Relaxed structures: CoMnCTe

In CoMnCTe, one C atom in 8 was replaced by N, P or As. All runs used one cell of 32 atoms, in which the atoms and the lattice relaxed.

N substituting for C in CoMnCTe (Pmn21), 1 in 8, spin-polarized, relaxed in PBEsol:
32
Lattice="-5.8884 0.0008 -5.4501 5.8884 0.0008 -5.4501 0 -6.7645 -5.4494" pbc="T T T"
Co 0 -5.155 -12.968
Mn 0 -2.896 -12.114
Te -4.411 -5.966 -11.023
Te -1.468 -5.979 -11.028
Te 1.468 -5.979 -11.028
Te 4.411 -5.966 -11.023
Co -1.467 -1.613 -10.252
Co 1.467 -1.613 -10.252
C 0 -2.863 -10.21
C -2.95 -2.845 -10.223
C 2.95 -2.845 -10.223
Mn -4.414 -3.858 -9.388
Mn -1.482 -3.866 -9.386
Mn 1.482 -3.866 -9.386
Mn 4.414 -3.858 -9.388
Te -2.951 -0.791 -8.319
Te 0 -0.804 -8.306
Te 2.951 -0.791 -8.319
Co -2.944 -5.147 -7.523
Co 0 -5.141 -7.507
Co 2.944 -5.147 -7.523
C -4.418 -3.905 -7.478
C -1.473 -3.894 -7.474
C 1.473 -3.894 -7.474
C 4.418 -3.905 -7.478
Mn -2.951 -2.882 -6.675
Mn 0 -2.884 -6.657
Mn 2.951 -2.882 -6.675
N 0 -2.952 -4.809
Co -1.424 -1.619 -4.783
Co 1.424 -1.619 -4.783
Te 0 -0.781 -2.821

P substituting for C in CoMnCTe (Pmn21), 1 in 8, spin-polarized, relaxed in PBEsol:
32
Lattice="-5.9677 -0.0622 -5.416 5.9677 -0.0622 -5.416 0 -6.9192 -5.4945" pbc="T T T"
Co 0 -5.262 -12.883
Mn 0 -3.122 -11.861
Te -4.484 -6.151 -11.045
Te 4.484 -6.151 -11.045
Te -1.494 -6.149 -10.933
Te 1.494 -6.149 -10.933
C -2.893 -3.017 -10.087
C 2.893 -3.017 -10.087
Co -1.501 -1.696 -10.112
Co 1.501 -1.696 -10.112
C 0 -2.94 -9.867
Mn -1.47 -4.055 -9.462
Mn 1.47 -4.055 -9.462
Mn -4.381 -4.042 -9.321
Mn 4.381 -4.042 -9.321
Te 0 -0.656 -8.306
Te -2.945 -0.886 -8.117
Te 2.945 -0.886 -8.117
Co 0 -5.482 -7.611
C -1.494 -4.198 -7.606
C 1.494 -4.198 -7.606
Mn 0 -3.091 -7.552
Co -3.024 -5.311 -7.496
Co 3.024 -5.311 -7.496
C -4.467 -4.003 -7.41
C 4.467 -4.003 -7.41
Mn -2.934 -3.07 -6.602
Mn 2.934 -3.07 -6.602
P 0 -2.808 -5.323
Co -1.759 -1.634 -4.699
Co 1.759 -1.634 -4.699
Te 0 -1.035 -2.869

As substituting for C in CoMnCTe (Pmn21), 1 in 8, spin-polarized, relaxed in PBEsol:
32
Lattice="-5.9904 -0.1161 -5.4434 5.9904 -0.1161 -5.4434 0 -6.9798 -5.592" pbc="T T T"
Co 0 -5.387 -12.989
Mn 0 -3.275 -11.931
Te -4.507 -6.253 -11.154
Te 4.507 -6.253 -11.154
Te -1.509 -6.28 -11.058
Te 1.509 -6.28 -11.058
C -2.882 -3.099 -10.135
C 2.882 -3.099 -10.135
Co -1.476 -1.787 -10.107
Co 1.476 -1.787 -10.107
C 0 -3.055 -9.969
Mn -1.49 -4.19 -9.617
Mn 1.49 -4.19 -9.617
Mn -4.367 -4.161 -9.386
Mn 4.367 -4.161 -9.386
Te 0 -0.681 -8.343
Te -2.95 -0.965 -8.124
Te 2.95 -0.965 -8.124
C -1.497 -4.275 -7.753
C 1.497 -4.275 -7.753
Mn 0 -3.174 -7.844
Co 0 -5.561 -7.701
Co -3.021 -5.376 -7.585
Co 3.021 -5.376 -7.585
C -4.486 -4.07 -7.473
C 4.486 -4.07 -7.473
Mn -2.949 -3.163 -6.626
Mn 2.949 -3.163 -6.626
As 0 -2.854 -5.48
Co -1.822 -1.658 -4.684
Co 1.822 -1.658 -4.684
Te 0 -1.08 -2.885
